Relaxed structures: Ca2MoAgO6

In Ca2MoAgO6, a fraction x of the Ca atoms was replaced by Sr. Every composition used one cell of 10 atoms with 2 of these sites, and the atoms and the lattice relaxed.

SrCaMoAgO6 (Cm), relaxed in PBEsol (Quantum ESPRESSO):
{"group": "Cm", "cell": {"a": 10.059, "b": 5.489, "c": 5.482, "beta": 119.68}, "sites": [["Ag", "2a", 0.0029, 0, 0.9968], ["Ca", "2a", 0.2558, 0.5, 0.2861], ["Mo", "2a", 0.0015, 0.5, 0.4975], ["O", "2a", 0.1944, 0.5, 0.8262], ["O", "2a", 0.2987, 0, 0.2028], ["O", "4b", 0.0685, 0.2625, 0.3234], ["O", "4b", 0.4324, 0.2526, 0.6591], ["Sr", "2a", 0.2448, 0, 0.7259]]}

Sr2MoAgO6 (C2/m), unstable to distortion according to a learned potential, relaxed in r2SCAN (VASP):
{"group": "C2/m", "cell": {"a": 10.206, "b": 5.562, "c": 5.648, "beta": 121.16}, "sites": [["Ag", "2a", 0, 0, 0], ["Mo", "2d", 0, 0.5, 0.5], ["O", "4i", 0.2061, 0.5, 0.7964], ["O", "8j", 0.0544, 0.2574, 0.3203], ["Sr", "4i", 0.2456, 0, 0.73]]}

Sr2MoAgO6 (C2/m), unstable to distortion according to a learned potential, relaxed in PBEsol (Quantum ESPRESSO):
{"group": "C2/m", "cell": {"a": 10.141, "b": 5.515, "c": 5.601, "beta": 120.65}, "sites": [["Ag", "2a", 0, 0, 0], ["Mo", "2d", 0, 0.5, 0.5], ["O", "4i", 0.2045, 0.5, 0.7994], ["O", "8j", 0.0577, 0.2562, 0.323], ["Sr", "4i", 0.245, 0, 0.7281]]}
